Relaxed structures: MgCN2

The outermost plane of Mg on both faces of a (11-20) film of MgCN2 was replaced by Zn, Cd or Ba. The film has 20 atoms in its cell. They relaxed, at the in-plane lattice that an earlier step gave it.

A (11-20) film of MgCN2, about 8 Å thick, relaxed in PBEsol:
20
Lattice="5.0773 0 0 -2.0949 5.2461 0 0 0 19.5228" pbc="T T F"
C 2.539 0 6.469
N 3.578 0.661 6.49
N -0.596 4.585 6.49
Mg -1.047 2.623 6.716
Mg 0 0 8.032
C 1.491 2.623 8.149
N 0.377 2.115 8.152
N 2.606 3.131 8.152
C 2.539 0 9.761
N 3.672 0.482 9.761
Mg -1.047 2.623 9.761
N -0.69 4.764 9.761
N 0.377 2.115 11.371
C 1.491 2.623 11.374
N 2.606 3.131 11.371
Mg 0 0 11.491
Mg -1.047 2.623 12.807
N 3.578 0.661 13.033
N -0.596 4.585 13.033
C 2.539 0 13.054

A (11-20) film of MgCN2, about 8 Å thick, with Zn for the outermost Mg, relaxed in PBEsol:
20
Lattice="5.0773 0 0 -2.0949 5.2461 0 0 0 19.5861" pbc="T T F"
C 2.539 0 6.515
N 3.542 0.72 6.553
N -0.56 4.526 6.553
Zn -1.047 2.623 6.769
Mg 0 0 8.077
N 0.382 2.102 8.187
C 1.491 2.623 8.178
N 2.6 3.144 8.187
C 2.539 0 9.793
N 3.671 0.485 9.793
Mg -1.047 2.623 9.793
N -0.688 4.761 9.793
N 0.382 2.102 11.399
C 1.491 2.623 11.408
N 2.6 3.144 11.399
Mg 0 0 11.51
Zn -1.047 2.623 12.817
N 3.542 0.72 13.033
N -0.56 4.526 13.033
C 2.539 0 13.071

A (11-20) film of MgCN2, about 8 Å thick, with Cd for the outermost Mg, relaxed in PBEsol:
20
Lattice="5.0773 0 0 -2.0949 5.2461 0 0 0 19.5861" pbc="T T F"
C 2.539 0 6.431
N 3.641 0.548 6.462
Cd -1.047 2.623 6.476
N -0.659 4.699 6.462
Mg 0 0 8.108
N 0.388 2.088 8.215
C 1.491 2.623 8.209
N 2.594 3.158 8.215
C 2.539 0 9.793
N 3.668 0.487 9.793
Mg -1.047 2.623 9.793
N -0.686 4.759 9.793
N 0.388 2.088 11.371
C 1.491 2.623 11.377
N 2.594 3.158 11.371
Mg 0 0 11.478
N 3.641 0.548 13.124
Cd -1.047 2.623 13.11
N -0.659 4.699 13.124
C 2.539 0 13.155

A (11-20) film of MgCN2, about 8 Å thick, with Ba for the outermost Mg, relaxed in PBEsol:
20
Lattice="5.0773 0 0 -2.0949 5.2461 0 0 0 19.5861" pbc="T T F"
Ba -1.047 2.623 6.053
C 2.539 0 6.445
N 3.768 0.002 6.414
N -0.786 5.244 6.414
Mg 0 0 8.126
N 0.345 2.184 8.208
C 1.491 2.623 8.219
N 2.638 3.062 8.208
C 2.539 0 9.793
N 3.684 0.449 9.793
Mg -1.047 2.623 9.793
N -0.702 4.797 9.793
N 0.345 2.184 11.378
C 1.491 2.623 11.367
N 2.638 3.062 11.378
Mg 0 0 11.46
C 2.539 0 13.141
N 3.768 0.002 13.172
N -0.786 5.244 13.172
Ba -1.047 2.623 13.533
